Mg2CdZnS4 (Amm2)

This crystal was built from Mg2CdZnTe4 (Amm2; itself made from MgCdTe2 by substitution) by replacing Te by S.

How was it computed?
The geometry is from r2SCAN (our DFT code, 500 eV cutoff) under symmetry constraints. Single-point runs followed with the hybrid HSE06 (VASP).

Computing times, on virtual CPUs of a shared AMD EPYC server
Method | k-points | One run
r2SCAN (our DFT code) | 6×4×4 | 46 s on 1 CPU
r2SCAN+rVV10 (our DFT code) | 6×4×4 | 29 s on 1 CPU
HSE06 (VASP) | 4×2×2 | not given
r2SCANh+SOC (our DFT code) | 4×2×2 | 2.9 min on 2 CPUs
One run is the wall time to compute the 8-atom cell from scratch, at fixed geometry with those k-points, plus any analysis of its bands, orbitals and charges, which differs between methods.

The formation energy's elemental references include the S8 molecule. For the thermal conductivity, force constants were fitted to randomly displaced supercells, with k-meshes of their own, for the phonons' Boltzmann equation with three-phonon, four-phonon and isotope scattering. The crystal is perfect, ordered and at its 0 K volume, and conduction and scattering by electrons are left out. With r2SCAN or PBEsol, half of about 90 measured crystals came within a fifth and nine in ten within a factor of 2, not counting the softest and most anharmonic, for which no value is given. A random alloy can conduct several times less than an ordered one, and tens of times less if its masses differ widely. A learned potential lacks long-range dipole forces, and is typically 10 to 25% from DFT.

What does the calculation predict?
Method | Band gap (eV) | Formation energy (eV/atom) | Volume per atom (Å³) | Mean lattice thermal conductivity at 300 K (W/(m K))
r2SCAN | 2.78 | −1.268 | 22.53 | 9.48
HSE06 | 3.34 | n/a | n/a | n/a

In r2SCAN the gap is direct; the valence edge is mainly S p; the conduction edge is mainly S s, Mg s and Zn s. The machine-learned potential PET-OMAD-S+D3(BJ) disagrees on the mean lattice thermal conductivity at 300 K, giving 6.99 W/(m K).

What is known of its stability?
At 0 K, r2SCAN finds no imaginary vibration at the zone centre.

Where are the atoms?
{"space_group": "Amm2 (No. 38)", "abc_angstrom": [3.992, 8.023, 11.258], "angles": [90, 90, 90], "sites": [["Mg", "4e", 0.5, 0.251, 0.25], ["Zn", "2a", 0, 0, 0.5003], ["Cd", "2a", 0, 0, 0.9979], ["S", "2b", 0.5, 0, 0.1321], ["S", "4d", 0, 0.2367, 0.3753], ["S", "2b", 0.5, 0, 0.6193]]}